Relaxed structures: In3NPAs

Films of In3NPAs with (11-20) faces were cut to different thicknesses. Each has the bulk's composition, and bare surfaces. Indices refer to the conventional cell of the ordered crystal (P3m1). The in-plane lattice was held at the bulk's, and all atoms relaxed.

The (11-20) surface of In3NPAs (P3m1), 4.0 Å film, relaxed in PBE (Quantum ESPRESSO):
12
Lattice="10.0613 0 0 0 7.0004 0 0 0 15.0235" pbc="T T F"
As 2.456 3.847 5.938
P 9.043 1.173 6.189
In 0.105 3.304 7.055
In 6.745 0.852 7.246
N 5.695 6.045 7.172
In 3.625 5.781 7.335
In 3.625 2.281 7.689
In 6.745 4.352 7.777
N 5.695 2.544 7.852
In 0.105 6.804 7.968
P 9.043 4.673 8.834
As 2.456 0.347 9.085

The (11-20) surface of In3NPAs (P3m1), 6.1 Å film, relaxed in PBE (Quantum ESPRESSO):
18
Lattice="10.0613 0 0 0 7.0004 0 0 0 17.047" pbc="T T F"
As 2.737 3.383 6.034
P 9.009 1.109 6.172
In 0.149 3.29 6.706
In 3.719 5.716 6.72
N 5.786 6.039 6.845
In 6.581 1.008 6.968
As 2.402 0.184 8.523
In 9.782 0.213 8.523
N 5.805 2.485 8.523
In 3.576 2.572 8.523
In 6.461 4.724 8.523
P 9.077 4.734 8.523
In 6.581 1.008 10.079
N 5.786 6.039 10.202
In 0.149 3.29 10.341
In 3.719 5.716 10.327
P 9.009 1.109 10.875
As 2.737 3.383 11.013

The (11-20) surface of In3NPAs (P3m1), 8.1 Å film, relaxed in PBE (Quantum ESPRESSO):
24
Lattice="10.0613 0 0 0 7.0004 0 0 0 19.0705" pbc="T T F"
As 2.71 3.423 5.907
P 9.015 1.086 6.147
In 0.163 3.244 6.772
In 3.723 5.672 6.806
N 5.774 6.054 7.047
In 6.675 0.986 7.184
In 3.622 2.498 8.298
In 9.913 0.089 8.354
P 9.049 4.686 8.524
As 2.499 0.135 8.581
N 5.815 2.45 8.576
In 6.44 4.68 8.554
In 6.44 1.18 10.516
P 9.049 1.185 10.546
As 2.499 3.635 10.489
N 5.815 5.95 10.495
In 9.913 3.589 10.717
In 3.622 5.999 10.773
In 6.675 4.486 11.887
N 5.774 2.554 12.023
In 3.723 2.172 12.265
In 0.163 6.745 12.298
P 9.015 4.587 12.924
As 2.71 6.923 13.163
